Crystal record: Zn4Se3Te (Amm2)

The starting structure is that of ZnSe (F-43m), with 1/4 of the Se replaced by Te in one ordered arrangement.

Method
We optimised the atoms and lattice with plane-wave PBEsol in VASP, keeping the symmetry. We then ran the hybrid HSE06@PBE (GPAW) on the result. For comparison we relaxed it with the machine-learned potential PET-MAD-S 1.6 and r2SCAN+D3(BJ) (GPAW).

Computing times, on virtual CPUs of a shared server
Method | k-points | One run
PBEsol (VASP) | 6×4×4 | not given
r2SCAN+D3(BJ) (GPAW) | 6×4×4 | 11 min on 8 CPUs
HSE06@PBE (GPAW) | 4×2×2 | 2.2 min on 2 CPUs
PET-MAD-S 1.6 | n/a | under 1 s on 1 CPU
One run is the wall time to compute the 8-atom cell from scratch, at fixed geometry with those k-points, plus any analysis of its bands, orbitals and charges, which differs between methods.

Spin-orbit coupling is left out of the properties listed below, though the crystal holds Te.

Properties
Property | PBEsol | HSE06@PBE | PET-MAD-S 1.6 | r2SCAN+D3(BJ)
Band gap (eV) | 0.71 | 1.69 | n/a | 1.38
Formation energy (eV/atom) | −0.578 | n/a | −0.783 | n/a
Volume per atom (Å³) | 23.77 | n/a | 24.15 | 23.55
Bulk modulus (GPa) | 61 | n/a | 56 | 64
Harmonic-mean electron mass (m_e) | 0.085 | n/a | n/a | n/a
Harmonic-mean hole mass (m_e) | 0.21 | n/a | n/a | n/a
Shear modulus (GPa) | 27 | n/a | 28 | 29
Debye temperature from elasticity (K) | 259 | n/a | 263 | 268

In PBEsol the gap is direct; the valence edge is mainly Te p and Se p; the conduction edge is mainly Zn s and Se s.

Stability
At 0 K, PBEsol finds no imaginary vibration at the zone centre.

Structure
Orthorhombic, Amm2 (No. 38), with a = 4.070 Å, b = 8.135 Å, c = 11.486 Å
Zn 4d (0, 0.260, 0.2546), 2b (1/2, 0, 0.5013), 2b (1/2, 0, 0.9894)
Se 4e (1/2, 0.249, 0.3749), 2a (0, 0, 0.6250)
Te 2a (0, 0, 0.1254)